Relaxed structures from a DFT study of interstitial Cr in BaTiO3 (P4mm)

They can include metastable forms and reference structures, such as a clean host or a free molecule. Learned potentials proposed many of the starting structures, and made any amorphous part.

A periodic cell (Ba26CrO78Ti26, charge +2, atomic moments summing to 3.5 μB), relaxed in r2SCAN:
131
Lattice="11.9159 3.972 0 0 11.9159 -4.1134 3.972 0 12.3402" pbc="T T T"
Ti 2.04 9.875 -2.159
Ti 9.934 9.921 -2.157
Ti 9.869 13.841 -2.169
Ti 5.973 9.942 -2.144
O 1.973 7.967 -1.993
O 5.948 7.963 -1.991
O 11.916 9.941 -1.997
O 3.949 9.951 -1.995
O 7.943 9.951 -2.001
O 1.938 11.92 -1.96
O 5.952 11.929 -1.991
O 9.939 11.938 -1.998
O 7.959 13.909 -2.006
O 11.912 13.95 -1.965
Ba 3.982 3.982 -0.043
Ba 7.947 3.972 -0.042
Ba 3.975 7.944 -0.014
Ba 11.915 7.938 -0.04
Ba 7.927 7.954 -0.038
Ba 3.951 11.915 0.003
Ba 7.931 11.912 -0.013
Ba 11.911 11.936 -0.007
O 1.977 1.979 0.119
O 5.955 1.983 0.124
O 9.941 5.948 0.106
O 1.981 5.954 0.12
O 5.963 5.952 0.115
O 5.951 9.93 0.115
O 9.933 9.929 0.116
O 1.976 9.93 0.173
O 9.929 13.902 0.17
Ti 2.038 2.045 1.947
Ti 9.864 6.013 1.936
Ti 9.928 9.939 1.95
Ti 5.951 1.984 1.959
Ti 5.929 5.948 1.955
Ti 1.969 5.964 1.955
Ti 2.018 9.885 2.014
Ti 5.967 9.918 1.958
Ti 9.887 13.87 2.01
O 3.959 1.978 2.111
O 1.977 3.95 2.112
O 5.963 3.961 2.111
O 9.975 3.971 2.143
Cr 11.914 3.974 2.083
O 3.976 5.934 2.102
O 7.966 5.937 2.102
O 11.917 5.913 2.143
O 1.994 7.914 2.123
O 5.967 7.923 2.099
O 9.942 7.918 2.105
O 3.981 9.903 2.126
O 7.952 9.91 2.098
O 11.918 9.913 2.107
O 5.954 11.909 2.104
O 9.919 11.89 2.125
O 7.934 13.885 2.123
O 11.91 13.862 2.184
Ba 3.977 11.911 4.043
Ba 3.981 3.972 4.097
Ba 7.963 3.971 4.106
Ba 3.984 7.917 4.087
Ba 7.95 7.928 4.08
Ba 11.911 7.919 4.108
Ba 7.936 11.899 4.086
Ba 11.899 11.889 4.09
O 5.959 1.989 4.228
O 5.969 5.952 4.225
O 5.982 9.902 4.188
O 9.928 9.912 4.231
O 13.9 9.914 4.229
O 9.909 13.882 4.24
O 13.893 13.858 4.202
O 1.979 1.987 4.287
O 9.933 5.952 4.288
Ba 11.914 3.974 4.667
Ti 5.988 9.88 6.016
Ti 13.864 13.851 6.025
Ti 5.96 1.984 6.069
Ti 5.95 5.946 6.064
Ti 9.886 6.006 6.128
Ti 13.934 6.003 6.128
O 3.977 9.892 6.145
Ti 9.928 9.936 6.066
Ti 13.896 9.923 6.063
O 5.991 11.923 6.142
Ti 9.914 13.897 6.07
O 3.982 2.003 6.24
O 5.968 3.981 6.217
O 3.977 5.971 6.219
O 7.935 5.973 6.245
O 5.969 7.948 6.211
O 9.914 7.955 6.248
O 13.914 7.963 6.242
O 7.94 9.924 6.212
O 11.912 9.926 6.222
O 9.916 11.914 6.228
O 13.891 11.913 6.218
O 11.915 13.889 6.212
O 9.898 3.963 6.304
O 13.927 3.97 6.302
O 11.911 5.992 6.302
Ba 3.97 11.914 7.713
Ba 3.983 3.996 8.199
Ba 7.948 3.989 8.204
Ba 3.972 7.955 8.185
Ba 7.94 7.955 8.204
Ba 11.897 7.968 8.206
Ba 7.929 11.914 8.187
Ba 11.898 11.905 8.186
O 5.979 2.01 8.308
Ba 11.902 3.976 8.269
O 13.898 6.002 8.321
O 13.91 13.91 8.341
O 5.954 5.977 8.354
O 9.909 5.982 8.359
O 5.943 9.944 8.35
O 9.917 9.944 8.36
O 13.903 9.948 8.352
Ti 5.986 2.012 10.129
Ti 13.864 5.994 10.143
Ti 5.948 5.948 10.187
Ti 9.908 5.973 10.194
O 3.977 2.03 10.264
O 7.942 2.001 10.333
O 5.966 3.985 10.328
O 9.934 3.978 10.338
O 13.868 3.975 10.258
O 7.938 5.977 10.347
O 11.918 5.98 10.327
O 13.894 7.96 10.332

A periodic cell (Ba26CrO78Ti26, charge +6), relaxed in r2SCAN:
131
Lattice="11.9159 3.972 0 0 11.9159 -4.1134 3.972 0 12.3402" pbc="T T T"
Cr 9.051 11.903 -2.561
Ti 2.043 9.928 -2.126
Ti 5.833 9.985 -2.141
O 1.972 7.948 -1.972
O 6.079 8 -1.982
O 3.98 9.887 -1.989
O 8.009 10.58 -2.027
O 2.026 11.899 -1.967
O 5.803 11.898 -1.995
O 8.009 13.223 -2.036
O 11.939 9.868 -1.938
O 11.942 13.954 -1.942
Ti 10.167 9.69 -1.769
Ti 10.158 14.119 -1.768
O 10.136 11.901 -1.363
Ba 7.919 3.927 -0.036
Ba 3.978 3.959 -0.032
Ba 4.01 7.927 0.012
Ba 3.965 11.934 0.041
O 1.985 1.94 0.129
O 5.933 1.97 0.094
O 2.021 5.931 0.132
O 5.98 5.902 0.117
O 9.936 5.955 0.104
Ba 7.912 7.907 0.051
Ba 12.004 7.867 0.075
O 9.914 9.806 0.08
O 2.015 9.937 0.142
O 5.983 9.93 0.12
O 9.916 14.006 0.08
Ba 12.111 11.909 0.184
Ba 7.86 11.932 0.322
Ti 1.933 1.944 1.968
Ti 5.801 1.946 1.955
O 9.853 3.924 2.033
Ti 2.047 5.903 1.975
Ti 5.968 5.931 1.951
Ti 9.899 6.04 1.95
Ti 2.049 9.942 1.983
Ti 5.949 9.926 1.979
O 3.977 1.991 2.102
O 1.984 3.934 2.109
O 6.076 3.858 2.118
O 4.005 5.872 2.106
O 7.961 5.928 2.106
O 11.927 5.887 2.116
O 2.029 7.921 2.134
O 5.953 7.884 2.094
O 9.944 7.888 2.108
O 3.98 9.915 2.111
O 7.946 9.883 2.12
O 11.902 9.892 2.099
Ti 9.949 9.96 2.079
O 5.929 11.892 2.149
O 9.931 11.86 2.078
O 11.889 13.902 2.104
Ti 9.949 14.001 2.101
Ba 11.904 11.908 4.018
Ba 3.991 3.942 4.094
Ba 4.001 7.913 4.059
Ba 7.899 7.904 4.069
Ba 11.93 7.909 4.085
O 9.902 9.866 4.104
Ba 3.985 11.926 4.082
Ba 7.89 11.931 4.094
O 9.913 13.936 4.119
Ba 7.905 4.004 4.159
Ba 12.009 4.043 4.21
O 2.006 5.921 4.157
O 5.941 5.931 4.241
O 9.94 5.919 4.221
O 5.926 9.904 4.215
O 13.914 13.903 4.154
O 2.003 2.014 4.279
O 5.974 1.978 4.251
Ti 9.836 9.86 5.949
Ti 13.903 9.925 5.944
Ti 13.889 13.83 5.936
Ti 5.92 9.932 6.033
O 9.815 11.88 6.013
Ti 9.837 14.021 5.982
Ti 5.93 2.042 6.11
Ti 5.952 5.975 6.071
Ti 9.932 5.987 6.051
Ti 13.915 5.981 6.116
O 11.895 9.884 6.132
O 13.845 11.917 6.144
O 11.918 13.939 6.143
O 7.957 2.015 6.247
O 5.938 3.975 6.238
O 9.943 3.973 6.238
O 13.908 3.987 6.243
O 7.939 5.947 6.21
O 11.915 5.992 6.24
O 5.956 7.932 6.212
O 9.905 7.942 6.176
O 3.923 9.906 6.249
O 7.93 9.894 6.171
O 5.934 11.899 6.199
O 3.975 2.01 6.253
O 3.923 5.977 6.253
O 13.909 8.003 6.299
Ba 11.535 11.908 7.667
Ba 7.886 11.915 8.131
Ba 3.986 3.98 8.209
Ba 7.919 4.029 8.191
Ba 11.927 4.008 8.198
Ba 4.101 7.932 8.17
Ba 7.951 7.941 8.174
Ba 11.911 7.977 8.175
Ba 3.997 11.906 8.188
O 5.931 2.017 8.344
O 13.901 5.943 8.384
O 5.967 5.952 8.383
O 9.955 6.007 8.352
O 5.967 9.937 8.385
O 9.91 9.921 8.362
O 13.789 10.584 8.752
O 13.796 13.224 8.757
Ti 5.921 2.019 10.176
Ti 13.91 5.834 10.216
Ti 6.081 5.967 10.22
Ti 10.001 6.028 10.178
O 7.947 2 10.289
O 9.908 3.965 10.281
O 7.967 5.998 10.345
O 13.82 7.959 10.28
O 3.958 2.004 10.355
O 13.909 3.935 10.388
O 5.976 3.968 10.358
O 11.915 5.923 10.363

A periodic cell (Ba26CrO78Ti26, charge +3, atomic moments summing to 2.7 μB), relaxed in r2SCAN:
131
Lattice="11.9159 3.972 0 0 11.9159 -4.1134 3.972 0 12.3402" pbc="T T T"
Ti 2.081 9.846 -2.16
Ti 9.961 9.897 -2.154
Ti 9.844 13.811 -2.177
Ti 6.009 9.95 -2.145
O 1.955 7.988 -1.99
O 5.942 7.976 -1.99
O 3.932 9.977 -1.994
O 7.933 9.966 -1.999
O 11.908 9.951 -1.991
O 1.857 11.921 -1.952
O 5.956 11.942 -1.986
O 9.952 11.962 -1.997
O 7.966 13.93 -2.009
O 11.903 14.031 -1.965
Ba 3.986 3.994 -0.047
Ba 7.942 3.981 -0.046
Ba 3.978 7.948 -0.01
Ba 11.917 7.943 -0.04
Ba 7.923 7.959 -0.04
Ba 3.958 11.917 0.012
Ba 7.931 11.917 -0.009
Ba 11.91 11.948 0
O 1.982 1.986 0.13
O 5.956 1.988 0.128
O 1.98 5.961 0.129
O 5.963 5.955 0.115
O 9.943 5.955 0.104
O 5.95 9.932 0.122
O 9.933 9.936 0.119
O 1.975 9.935 0.176
O 9.93 13.909 0.175
Ti 9.834 6.049 1.936
Ti 5.956 1.99 1.956
Ti 2.072 2.082 1.952
Ti 1.945 5.997 1.961
Ti 5.897 5.954 1.954
Ti 2.027 9.908 2.021
Ti 5.97 9.925 1.965
Ti 9.921 9.972 1.951
Ti 9.888 13.893 2.014
O 3.952 1.963 2.116
O 1.965 3.935 2.119
O 5.96 3.953 2.113
O 10.053 3.974 2.143
Cr 11.913 3.976 2.115
O 11.921 5.837 2.148
O 3.987 5.929 2.105
O 7.986 5.918 2.102
O 1.996 7.909 2.128
O 5.974 7.914 2.102
O 9.963 7.904 2.106
O 3.98 9.899 2.131
O 7.957 9.903 2.1
O 11.926 9.914 2.111
O 5.955 11.903 2.108
O 9.919 11.88 2.126
O 7.935 13.882 2.127
O 11.91 13.861 2.188
O 13.931 15.878 2.198
Ba 3.988 3.977 4.105
Ba 7.964 3.974 4.109
Ba 3.986 7.922 4.094
Ba 7.948 7.931 4.083
Ba 11.913 7.92 4.118
Ba 3.982 11.911 4.053
Ba 7.938 11.901 4.092
Ba 11.899 11.899 4.096
O 5.962 1.989 4.236
O 5.973 5.95 4.228
O 5.983 9.905 4.197
O 9.931 9.91 4.232
O 13.904 9.913 4.23
O 9.91 13.884 4.243
O 13.895 13.861 4.208
O 1.982 1.984 4.291
O 9.938 5.948 4.289
Ba 11.919 3.982 4.694
Ti 5.996 9.872 6.026
Ti 13.872 13.846 6.031
Ti 5.968 1.987 6.073
Ti 5.956 5.94 6.065
Ti 9.889 6.019 6.127
Ti 13.945 6.015 6.135
Ti 9.934 9.941 6.064
Ti 13.902 9.924 6.061
Ti 9.919 13.902 6.071
O 3.981 2.003 6.245
O 5.971 3.982 6.218
O 3.978 5.973 6.222
O 7.935 5.972 6.246
O 5.969 7.955 6.213
O 9.916 7.952 6.246
O 13.918 7.964 6.244
O 3.973 9.901 6.154
O 7.941 9.928 6.213
O 11.914 9.923 6.22
O 5.993 11.942 6.15
O 9.917 11.914 6.227
O 13.891 11.917 6.218
O 11.915 13.896 6.216
O 9.896 3.954 6.311
O 11.912 5.993 6.31
Ba 3.973 11.918 7.72
Ba 3.991 3.994 8.204
Ba 7.948 3.989 8.21
Ba 3.977 7.951 8.182
Ba 7.948 7.955 8.203
Ba 11.904 7.968 8.208
Ba 7.939 11.917 8.186
Ba 11.897 11.903 8.177
O 5.981 2.014 8.312
Ba 11.904 3.979 8.282
O 13.903 6.005 8.329
O 13.907 13.913 8.338
O 5.955 5.982 8.36
O 9.909 5.986 8.362
O 9.918 9.95 8.361
O 5.945 9.95 8.35
O 13.905 9.953 8.36
Ti 5.988 1.997 10.132
Ti 5.959 5.924 10.188
Ti 9.912 5.98 10.194
Ti 13.867 5.978 10.152
O 3.983 2.039 10.275
O 7.944 2.01 10.337
O 5.966 4.003 10.333
O 9.935 3.986 10.34
O 13.872 3.992 10.268
O 7.934 5.991 10.349
O 11.919 5.992 10.328
O 13.895 7.979 10.337

A periodic cell (Ba26CrO78Ti26, charge +5, atomic moments summing to 0.9 μB), relaxed in r2SCAN:
131
Lattice="11.9159 3.972 0 0 11.9159 -4.1134 3.972 0 12.3402" pbc="T T T"
O 5.947 13.879 -3.977
O 1.917 11.955 -2.49
Ti 2.052 9.801 -2.217
Ti 5.979 9.94 -2.142
Ti 9.926 9.862 -2.148
Ti 9.888 13.857 -2.082
O 1.881 7.995 -1.988
O 5.934 7.978 -1.995
O 11.886 9.949 -2.005
O 3.907 9.988 -2.008
O 7.932 9.98 -1.989
O 5.964 11.946 -1.979
O 10.027 12.029 -1.978
O 8.016 13.998 -1.985
O 12.063 14.396 -1.818
O 2.104 2.111 -0.066
Ba 7.876 3.929 -0.061
Ba 4.022 4.034 -0.119
Ba 11.892 7.983 -0.088
O 9.834 5.918 0.013
Ba 3.947 7.942 -0.023
Ba 7.863 7.965 -0.035
Ba 3.911 11.886 0.019
Ba 7.904 11.891 0
Ba 11.888 11.92 0.039
O 1.964 5.946 0.128
O 5.959 5.948 0.116
O 5.906 9.923 0.125
O 9.913 9.923 0.13
O 1.97 9.948 0.212
O 9.872 13.855 0.228
O 11.942 5.892 1.609
Ti 2.19 2.184 1.736
Ti 9.783 6.013 1.903
Ti 5.98 1.981 1.967
Ti 5.846 5.937 1.959
Ti 1.915 5.991 1.959
Ti 1.987 9.848 2.044
Ti 5.912 9.899 1.971
Ti 9.874 9.91 1.966
O 3.961 1.963 2.134
O 1.965 3.941 2.141
O 5.942 3.931 2.113
O 7.994 5.835 2.098
O 3.969 5.901 2.095
O 2.006 7.889 2.129
O 5.963 7.883 2.107
O 9.961 7.859 2.095
O 7.945 9.866 2.102
O 11.914 9.895 2.109
O 5.918 11.876 2.108
Ti 9.751 13.766 2.113
O 3.974 9.877 2.151
O 9.879 11.846 2.164
O 7.894 13.825 2.164
O 10.407 4.136 2.292
O 11.933 13.762 2.271
Cr 12.322 4.392 2.391
O 1.357 1.371 3.547
Ba 3.978 3.963 4.126
Ba 3.966 7.885 4.101
Ba 7.912 7.895 4.088
Ba 11.888 7.861 4.134
Ba 7.879 11.836 4.12
Ba 11.879 11.844 4.122
Ba 3.975 11.851 4.104
O 5.944 1.965 4.245
Ba 7.915 3.95 4.166
O 5.938 5.905 4.229
O 9.923 9.848 4.227
O 5.957 9.875 4.21
O 13.886 9.882 4.23
O 9.89 13.836 4.221
O 13.895 13.852 4.223
O 9.939 5.936 4.307
Ba 11.702 3.756 4.848
Ti 5.952 9.811 6.046
Ti 13.851 13.792 6.03
Ti 5.863 1.936 6.086
Ti 5.898 5.899 6.078
Ti 9.906 9.873 6.06
Ti 13.855 9.852 6.055
Ti 9.864 13.835 6.063
O 3.906 1.96 6.151
O 5.941 3.947 6.223
O 3.955 5.924 6.225
O 7.915 5.961 6.24
Ti 9.806 5.966 6.152
O 5.944 7.911 6.191
O 13.891 7.872 6.157
O 3.955 9.872 6.164
O 7.933 9.895 6.21
O 11.911 9.879 6.224
O 5.96 11.921 6.181
O 9.927 11.892 6.214
O 13.874 11.892 6.227
O 11.917 13.878 6.232
O 13.903 3.986 6.301
O 11.946 5.948 6.294
O 9.91 7.931 6.264
O 9.8 3.95 6.393
Ti 13.834 5.909 6.503
Ba 3.93 11.826 7.847
Ba 7.974 11.872 8.127
Ba 7.884 3.949 8.231
Ba 3.965 3.962 8.22
Ba 3.928 7.891 8.162
Ba 7.933 7.923 8.197
Ba 11.861 7.962 8.245
Ba 11.909 11.891 8.194
O 5.908 1.971 8.309
Ba 11.841 3.911 8.341
O 5.926 5.979 8.334
O 13.894 5.979 8.314
O 5.907 9.833 8.295
O 9.901 5.978 8.353
O 9.916 9.941 8.367
O 13.877 9.915 8.363
O 13.957 13.971 8.439
Ti 5.925 1.931 10.157
Ti 5.915 5.892 10.166
Ti 9.869 5.964 10.181
O 3.949 2.005 10.317
O 7.955 1.979 10.29
O 5.937 4.02 10.287
O 9.919 3.983 10.322
O 13.853 4.001 10.278
Ti 13.822 5.919 10.334
O 7.916 6.006 10.329
O 11.913 5.984 10.307
O 13.874 7.968 10.339

A periodic cell (Ba12CrO36Ti12, charge +4, atomic moments summing to 1.8 μB), relaxed in r2SCAN:
61
Lattice="-3.972 -7.944 -4.1134 3.972 -7.944 4.1134 -7.944 3.972 4.1134" pbc="T T T"
Ti -5.84 -6.006 -2.194
O -5.958 -7.879 -2.076
O -1.976 -7.997 -1.958
O -3.958 -5.903 -1.999
Ba -3.947 -8.023 -0.074
Ba -7.893 -7.908 -0.07
O -1.997 -5.981 0.008
O -9.847 -5.884 -0.016
Ba -3.946 -3.969 -0.018
O -1.978 -1.904 0.001
O -1.921 -13.823 0.083
O -5.869 -9.901 0.096
O -5.842 -1.874 0.087
O -5.949 -6.019 0.162
Ba -7.935 -3.957 0.368
O -2.522 -10.484 0.601
Cr -3.622 -11.567 1.728
Ti -9.947 -5.966 1.77
Ti -2.081 -5.976 1.815
Ti -2.015 -1.942 1.815
Ti -6.011 -9.842 1.925
O 0.073 -6.045 1.878
O -2.052 -3.961 1.881
O -3.846 -13.504 1.963
O -5.55 -11.804 2
O -7.877 -9.96 2.031
O 0.014 -9.892 2.023
O -1.979 -7.957 2
Ti -5.949 -6.011 1.963
O -3.934 -5.988 2.049
Ti -5.9 -1.994 2.029
O 0.028 -1.965 1.953
Ti -9.949 -1.925 1.971
O -5.903 -7.947 2.138
O -7.942 -5.974 2.147
O -5.876 -3.906 2.083
O -7.851 -1.92 2.085
O -3.899 -1.923 2.057
O -9.888 0.054 2.081
O -5.807 0.137 2.058
Ti -1.806 -9.767 2.29
O -2.023 -11.935 2.474
O -3.981 -9.965 2.473
Ba -0.129 -4.12 3.382
Ba -7.915 0.028 3.948
Ba -7.892 -11.873 4.032
Ba -7.905 -3.96 4.049
Ba -3.908 -3.956 4.007
Ba -7.976 -7.902 4.067
Ba -3.968 -7.909 4.132
Ba 0.087 -7.832 4.056
O -1.949 -5.941 4.125
O -5.864 -1.962 4.085
O -5.91 -5.925 4.197
O -6.004 -9.927 4.28
Ti -5.921 -2.014 5.937
Ti -1.96 -5.955 5.973
Ti -5.889 -5.915 6.02
O -5.894 -3.938 6.143
O -5.905 0.008 6.078
O -3.866 -5.846 6.15

A periodic cell (Ba26CrO78Ti26, charge +4, atomic moments summing to 1.8 μB), relaxed in r2SCAN:
131
Lattice="11.9159 3.972 0 0 11.9159 -4.1134 3.972 0 12.3402" pbc="T T T"
Ba 0.038 11.883 -4.057
Ti 1.997 9.903 -2.172
Ti 5.935 9.952 -2.204
Ti 9.872 9.977 -2.168
Ti 9.921 13.857 -2.123
O 0.012 5.925 -2.022
O 2.01 7.9 -2.037
O 5.992 7.918 -2.023
O 3.99 9.891 -2.044
O 7.949 9.906 -2.026
O 1.992 11.894 -2.033
O 5.943 11.88 -2.031
O 9.925 11.867 -1.994
O 7.921 13.859 -1.959
O 11.917 13.86 -2.012
Ba 3.968 11.881 -0.064
Ba 3.982 3.981 -0.007
Ba 3.976 7.927 -0.049
Ba 11.971 7.999 0.043
O 2.024 9.89 0.045
Ba 7.878 11.875 -0.048
Ba 11.92 11.881 -0.049
O 9.875 13.837 0.027
O 1.987 1.991 0.085
O 5.966 2.018 0.124
O 2.01 5.962 0.107
O 9.991 6.038 0.138
Ba 7.889 7.973 0.054
O 5.933 9.922 0.127
O 9.916 9.896 0.101
O 5.884 5.953 0.193
Ba 7.884 3.951 0.412
Ti 9.813 13.782 1.839
Ti 1.979 1.978 1.926
Ti 1.98 5.946 1.943
Ti 2.013 9.858 1.866
Ti 9.901 9.901 1.938
O 11.904 13.793 1.927
Ti 5.901 1.984 1.975
Ti 5.88 6.011 2.01
Ti 5.921 9.951 1.963
O 3.962 1.965 2.086
O 1.997 3.981 2.081
O 9.932 3.985 2.123
O 7.96 5.988 2.136
Ti 9.921 5.977 2.082
O 11.925 5.968 2.114
O 2.007 7.953 2.097
O 5.927 7.955 2.137
O 9.932 7.969 2.13
O 3.947 9.935 2.095
O 7.926 9.937 2.111
O 11.917 9.953 2.094
O 5.908 11.922 2.125
O 9.885 11.909 2.068
O 7.91 13.872 2.065
O 5.907 3.952 2.173
O 3.946 5.97 2.154
Ba 11.898 3.925 3.983
Ba 11.921 11.912 4.04
O 2.001 2 4.118
Ba 3.963 3.987 4.087
Ba 7.88 3.963 4.113
O 9.914 6.008 4.143
Ba 3.954 7.958 4.091
Ba 7.898 7.979 4.083
Ba 11.913 7.973 4.062
Ba 3.909 11.924 4.096
Ba 7.918 11.905 4.067
O 5.888 1.958 4.242
O 5.929 5.979 4.238
O 5.921 9.961 4.242
O 9.934 9.964 4.232
O 9.913 13.901 4.184
O 13.882 9.925 4.258
O 13.885 13.964 4.264
Ti 13.871 5.924 5.896
O 9.814 3.99 6.032
Ti 9.85 5.981 5.994
Ti 9.912 13.877 6.018
O 1.979 0.019 6.11
Ti 5.891 1.97 6.069
Ti 5.901 5.973 6.069
O 11.918 5.977 6.113
Ti 9.953 9.89 6.057
Ti 13.871 9.868 6.084
Ti 5.989 9.95 6.075
Ti 13.979 13.813 6.101
O 5.938 3.979 6.216
O 3.948 5.982 6.229
O 7.945 6.002 6.188
O 5.938 7.975 6.219
O 9.921 7.962 6.176
O 11.906 9.926 6.234
O 3.947 9.987 6.242
O 7.95 9.977 6.207
O 5.982 11.96 6.23
O 10.025 12.021 6.202
O 13.835 11.955 6.224
O 11.984 14.28 6.162
O 3.9 1.994 6.274
O 13.888 7.917 6.255
Ba 11.734 3.802 7.535
Ba 7.922 3.985 8.138
Ba 3.982 3.992 8.19
Ba 3.975 7.942 8.208
Ba 11.917 7.893 8.194
Ba 7.919 7.953 8.164
Ba 7.953 11.924 8.188
Ba 11.894 11.929 8.216
O 5.956 1.997 8.349
O 5.951 5.938 8.319
O 9.972 5.964 8.306
O 5.963 9.921 8.326
O 9.934 9.917 8.305
O 13.891 9.922 8.337
O 13.874 13.826 8.395
O 13.34 5.386 8.866
Cr 12.237 4.292 10.004
Ti 6 1.998 10.179
O 10.306 4.068 10.246
Ti 5.885 5.942 10.161
Ti 9.832 6.039 10.153
O 3.947 1.98 10.306
O 8.014 2.087 10.309
O 5.952 3.956 10.338
O 7.996 5.877 10.304
O 13.89 7.905 10.297
Ti 14.046 6.105 10.566
O 11.87 5.898 10.735
O 13.825 3.938 10.766

A periodic cell (Ba26CrO78Ti26, charge +4, atomic moments summing to 1.8 μB), relaxed in r2SCAN:
131
Lattice="11.9159 3.972 0 0 11.9159 -4.1134 3.972 0 12.3402" pbc="T T T"
O 1.955 7.946 -2.424
Ti 2.039 10.038 -2.251
Ti 9.828 9.86 -2.218
Ti 5.91 9.947 -2.146
Ti 9.909 13.928 -2.116
O 5.96 7.973 -1.972
O 3.934 9.904 -2.012
O 7.985 10.007 -2.014
O 1.909 11.876 -2.001
O 5.94 11.893 -1.991
O 8.063 13.785 -1.987
O 10.336 11.777 -1.858
O 12.057 13.495 -1.855
Cr 0.353 7.586 -1.665
O 1.418 6.517 -0.544
Ba 3.977 3.98 0.026
Ba 7.939 3.981 0.016
Ba 3.89 7.944 0.012
Ba 7.921 7.963 0
Ba 11.908 8.045 0.001
Ba 3.944 11.918 -0.021
Ba 7.946 11.921 0.024
O 1.97 2.003 0.126
O 5.951 2.001 0.135
O 5.948 5.96 0.13
O 9.938 5.992 0.134
O 5.929 9.928 0.125
O 1.976 9.903 0.239
O 9.949 9.94 0.214
O 9.915 13.921 0.241
Ba 11.756 12.086 0.764
Ti 5.868 1.996 1.992
Ti 1.907 2.068 1.954
O 3.919 5.936 2.047
Ti 5.924 5.986 1.971
Ti 9.901 6.031 1.974
Ti 5.914 9.951 1.967
O 3.98 1.965 2.114
O 5.973 3.93 2.121
O 10.044 3.865 2.124
O 1.982 3.996 2.051
O 7.965 5.924 2.107
O 11.929 5.972 2.116
O 5.938 7.918 2.104
O 7.924 9.889 2.129
Ti 9.815 9.931 2.055
Ti 2.008 10.039 2.062
O 5.965 11.913 2.1
Ti 9.812 14.039 2.095
O 2 7.901 2.215
O 9.922 7.912 2.153
O 3.984 9.937 2.156
O 11.959 9.905 2.195
O 9.828 11.883 2.285
O 11.924 14.007 2.294
Ti 1.947 6.001 2.392
Ba 3.984 3.96 4.113
Ba 7.933 3.968 4.07
Ba 11.912 3.961 4.136
Ba 7.901 7.931 4.103
Ba 11.868 7.933 4.138
Ba 3.991 7.968 4.111
Ba 3.977 11.944 4.1
Ba 7.904 11.939 4.125
O 1.976 2 4.224
O 5.969 1.962 4.21
O 9.94 5.932 4.219
O 5.938 5.95 4.195
O 9.904 9.911 4.249
O 13.907 9.9 4.203
O 5.965 9.956 4.217
O 13.911 13.944 4.245
Ba 11.86 11.97 4.252
O 9.899 13.946 4.271
Ti 5.946 9.937 6.05
Ti 5.915 1.982 6.054
Ti 5.955 5.907 6.06
Ti 9.891 5.997 6.052
Ti 13.866 5.982 6.059
Ti 9.872 9.962 6.08
Ti 13.868 13.935 6.063
Ti 9.88 13.966 6.117
O 3.984 1.989 6.202
O 5.962 3.958 6.165
O 3.959 5.944 6.188
O 11.928 5.948 6.222
O 7.958 5.958 6.169
O 9.93 7.934 6.223
O 5.974 7.976 6.178
O 13.888 7.956 6.225
O 11.922 9.929 6.199
Ti 13.838 9.914 6.233
O 3.98 9.985 6.183
O 7.948 9.956 6.232
O 9.929 11.926 6.243
O 13.875 11.919 6.176
O 5.953 11.966 6.21
O 2.016 0.031 6.252
O 7.921 2.014 6.273
O 9.9 4 6.278
O 11.936 13.94 6.252
Ba 3.964 7.98 7.88
Ba 7.96 7.952 8.147
Ba 3.972 3.938 8.152
Ba 7.956 3.966 8.192
Ba 11.901 4.023 8.25
O 6.039 5.882 8.176
Ba 11.866 7.919 8.194
O 13.804 9.953 8.232
Ba 7.944 11.963 8.186
Ba 11.862 11.964 8.2
O 5.935 10.04 8.272
O 5.942 2.02 8.365
O 9.911 5.978 8.39
O 13.899 5.988 8.38
O 9.928 9.933 8.361
O 13.974 13.839 8.391
O 3.959 5.99 9.907
Ti 6.121 5.807 10.027
Ti 5.934 1.949 10.197
Ti 13.92 5.941 10.208
Ti 9.985 5.992 10.224
O 13.926 8.013 10.339
O 3.965 2.027 10.361
O 7.945 2.026 10.366
O 5.958 4.003 10.37
O 9.927 3.998 10.379
O 13.895 4.012 10.366
O 7.926 5.976 10.37
O 11.912 6.002 10.368
Ba 15.858 4.017 12.304

A periodic cell (Ba12CrO36Ti12, charge +4, atomic moments summing to 1.8 μB), relaxed in r2SCAN:
61
Lattice="-3.972 -7.944 -4.1134 3.972 -7.944 4.1134 -7.944 3.972 4.1134" pbc="T T T"
Ti -5.971 -5.996 -2.312
O -3.973 -6.017 -2.078
O -1.982 -11.931 -2.004
O -3.942 -9.828 -2.01
O -5.95 -7.939 -2.047
O -2.105 -3.902 -1.894
Ti -2.195 -5.705 -1.828
Ba -7.98 -4.327 -0.607
O -1.968 -9.913 0.015
Ba -7.88 -7.895 -0.02
Ba -3.996 -7.905 -0.013
O -9.912 -5.983 0.105
O -2.135 -5.951 0.097
O -5.968 -5.938 0.104
Ba -4.134 -3.869 0.051
Ba 0.015 -3.823 0.13
O -1.977 -1.929 0.104
Ba -0.003 -7.952 0.231
O -6.568 -2.185 0.461
Cr -7.986 -2.924 1.445
Ti -5.921 -9.907 1.793
Ti -2.037 -9.916 1.817
Ti -5.992 -5.915 1.938
Ti -1.882 -1.894 1.932
O -1.949 -11.984 1.987
O -4.006 -10.035 1.989
Ti 1.927 -9.857 2.007
Ti -9.794 -5.998 1.957
Ti -1.993 -5.858 2.015
O -9.421 -3.971 2.047
O -7.914 -9.929 2.135
O -5.93 -8.016 2.073
O -2.089 -8.033 2.108
O 2.005 -7.921 2.126
O -7.928 -6.129 2.081
O -0.091 -5.956 2.07
O -4.091 -5.858 2.116
O -2.016 -3.968 2.08
O -4.011 -1.987 2.053
O -5.96 0.003 2.089
O -0.079 -9.921 2.17
O -6.351 -3.923 2.174
Ti -5.79 -1.829 2.298
O -7.993 -1.775 2.648
Ba -4.038 -7.901 4.021
Ba -0.051 -7.942 4.044
Ba -0.006 -3.976 3.972
Ba -7.816 -11.905 4.084
Ba -7.89 -7.933 4.086
O -2.056 -5.983 4.118
O 2.029 -5.993 4.088
Ba -4.011 -3.989 4.092
O -2.021 -1.975 4.115
O -5.853 -1.95 4.22
O -6.017 -5.952 4.294
O -5.505 -10.014 4.615
O 0.033 -6.067 5.987
Ti -2.138 -5.975 5.952
O -2.054 -4.023 6.091
O -3.987 -5.996 6.186
Ti -5.843 -1.967 6.158
